Crystal record: MgZn7Si4 (P-43m)

This crystal was built from Mg2Si (Fm-3m) by replacing 87.5% of the Mg by Zn in an ordered pattern.

Method
The geometry is from r2SCAN (our DFT code, 500 eV cutoff) under symmetry constraints. Values from the hybrid HSE06 (our DFT code), PBEsol (our DFT code) and the machine-learned potential PET-OMat-S follow a separate relaxation.

Computing times, on virtual CPUs of a shared AMD EPYC server
Method | k-points | One run
r2SCAN (our DFT code) | 5×5×5 | 35 s on 1 CPU
PBEsol (our DFT code) | 5×5×5 | 26 s on 1 CPU
r2SCAN+D4 (VASP) | 5×5×5 | not given
HISS (our DFT code) | 5×5×5 | 2.3 min on 4 CPUs
HSE06 (our DFT code) | 5×5×5 | 1.9 min on 4 CPUs
PET-OMat-S | n/a | under 1 s on 1 CPU
One run is the wall time to compute the 12-atom cell from scratch, at fixed geometry with those k-points, plus any analysis of its bands, orbitals and charges, which differs between methods.

HSE06 tends to make a metal's bands too wide and its moments too large, so a GGA is often nearer to measurement. The density of states is a broadened average over interpolated bands, and can be 20% or more from the value at the Fermi level itself.

Structure
The crystal is cubic, P-43m (No. 215), with a = 5.900 Å. Its sites are Zn 3d (0, 0, 1/2), 1b (1/2, 1/2, 1/2), 3c (0, 1/2, 1/2); Mg 1a (0, 0, 0); Si 4e (0.255, 0.255, 0.255).

Stability
At 0 K, BEEF-vdW in the program VASP finds no imaginary vibration at the zone centre, though the hybrid HISS in our DFT code finds it unstable, with imaginary vibration at the zone centre (down to 52i cm⁻¹). In r2SCAN it is unstable against its elements.

Properties
Method | Formation energy (eV/atom) | Volume per atom (Å³) | Bulk modulus (GPa) | Density of states within 0.4 eV of E_F (states/eV per atom)
r2SCAN | 0.087 | 17.11 | n/a | 0.20
HSE06 | 0.092 | 17.63 | 73 | 0.15
PBEsol | 0.093 | 16.91 | 78 | 0.24
PET-OMat-S | 0.082 | 17.72 | 63 | n/a

It has no band gap in r2SCAN, and the states at the Fermi level are mainly Si p and Zn s. It has none in HISS or HSE06 either. With 7×7×7 k-points in place of 5×5×5, r2SCAN gives a density of states within 0.4 eV of E_F of 0.18 states/eV per atom.